Relaxed structures: CsIF6

In CsIF6, every Cs atom was replaced by Na, K, Rb or Tl. Each began in the structure of CsIF6, and the atoms and the lattice relaxed within its symmetry.

CsIF6 (R-3m), unstable to distortion according to a learned potential, relaxed in r2SCAN (VASP):
{"group": "R-3m", "cell": {"a": 5.828, "c": 16.168}, "sites": [["Cs", "3a", 0, 0, 0], ["F", "18h", 0.0127, 0.5063, 0.0948], ["I", "3b", 0, 0, 0.5]]}

CsIF6 (R-3m), unstable to distortion according to a learned potential, relaxed in PBEsol (VASP):
{"group": "R-3m", "cell": {"a": 5.863, "c": 16.415}, "sites": [["Cs", "3a", 0, 0, 0], ["F", "18h", 0.0147, 0.5073, 0.0954], ["I", "3b", 0, 0, 0.5]]}

CsIF6 (R-3m), unstable to distortion according to a learned potential, relaxed in MS2 (VASP):
{"group": "R-3m", "cell": {"a": 5.876, "c": 16.452}, "sites": [["Cs", "3a", 0, 0, 0], ["F", "18h", 0.0151, 0.5076, 0.0956], ["I", "3b", 0, 0, 0.5]]}

NaIF6 (R-3m), unstable to distortion according to a learned potential, relaxed in PBEsol (VASP):
{"group": "R-3m", "cell": {"a": 5.533, "c": 15.744}, "sites": [["F", "18h", 0.0006, 0.5003, 0.0907], ["I", "3b", 0, 0, 0.5], ["Na", "3a", 0, 0, 0]]}

NaIF6 (R-3m), unstable to distortion according to a learned potential, relaxed in LDA (GPAW):
{"group": "R-3m", "cell": {"a": 5.311, "c": 15.136}, "sites": [["F", "18h", 0.0119, 0.506, 0.9133], ["I", "3b", 0, 0, 0.5], ["Na", "3a", 0, 0, 0]]}

KIF6 (R-3m), unstable to distortion according to a learned potential, relaxed in PBEsol (VASP):
{"group": "R-3m", "cell": {"a": 5.638, "c": 15.95}, "sites": [["F", "18h", 0.0048, 0.5024, 0.0923], ["I", "3b", 0, 0, 0.5], ["K", "3a", 0, 0, 0]]}

KIF6 (R-3m), unstable to distortion according to a learned potential, relaxed in LDA (GPAW):
{"group": "R-3m", "cell": {"a": 5.374, "c": 15.188}, "sites": [["F", "18h", 0.0104, 0.5052, 0.9122], ["I", "3b", 0, 0, 0.5], ["K", "3a", 0, 0, 0]]}

RbIF6 (R-3m), unstable to distortion according to a learned potential, relaxed in PBEsol (VASP):
{"group": "R-3m", "cell": {"a": 5.717, "c": 16.114}, "sites": [["F", "18h", 0.0082, 0.5041, 0.0935], ["I", "3b", 0, 0, 0.5], ["Rb", "3a", 0, 0, 0]]}

RbIF6 (R-3m), unstable to distortion according to a learned potential, relaxed in LDA (GPAW):
{"group": "R-3m", "cell": {"a": 5.447, "c": 15.264}, "sites": [["F", "18h", 0.0083, 0.5042, 0.9109], ["I", "3b", 0, 0, 0.5], ["Rb", "3a", 0, 0, 0]]}

TlIF6 (R-3m), unstable to distortion according to a learned potential, relaxed in PBEsol (VASP):
{"group": "R-3m", "cell": {"a": 5.679, "c": 15.961}, "sites": [["F", "18h", 0.006, 0.503, 0.0927], ["I", "3b", 0, 0, 0.5], ["Tl", "3a", 0, 0, 0]]}

TlIF6 (R-3m), unstable to distortion according to a learned potential, relaxed in LDA (GPAW):
{"group": "R-3m", "cell": {"a": 5.437, "c": 15.192}, "sites": [["F", "18h", 0.0093, 0.5046, 0.9112], ["I", "3b", 0, 0, 0.5], ["Tl", "3a", 0, 0, 0]]}

TlIF6 (R-3m), unstable to distortion according to a learned potential, relaxed in MS2 (VASP):
{"group": "R-3m", "cell": {"a": 5.671, "c": 15.947}, "sites": [["F", "18h", 0.0056, 0.5028, 0.0927], ["I", "3b", 0, 0, 0.5], ["Tl", "3a", 0, 0, 0]]}

TlIF6 (R-3m), held on the lattice of CsIF6, relaxed in r2SCAN (VASP):
{"group": "R-3m", "cell": {"a": 5.828, "c": 16.172}, "sites": [["F", "18h", 0.0141, 0.507, 0.094], ["I", "3b", 0, 0, 0.5], ["Tl", "3a", 0, 0, 0]]}

TlIF6 (R-3m), held on the lattice of CsIF6, relaxed in PBEsol (VASP):
{"group": "R-3m", "cell": {"a": 5.864, "c": 16.41}, "sites": [["F", "18h", 0.0159, 0.5079, 0.0947], ["I", "3b", 0, 0, 0.5], ["Tl", "3a", 0, 0, 0]]}

TlIF6 (R-3m), held on the lattice of CsIF6, relaxed in LDA (GPAW):
{"group": "R-3m", "cell": {"a": 5.585, "c": 15.467}, "sites": [["F", "18h", 0.0014, 0.5007, 0.9098], ["I", "3b", 0, 0, 0.5], ["Tl", "3a", 0, 0, 0]]}
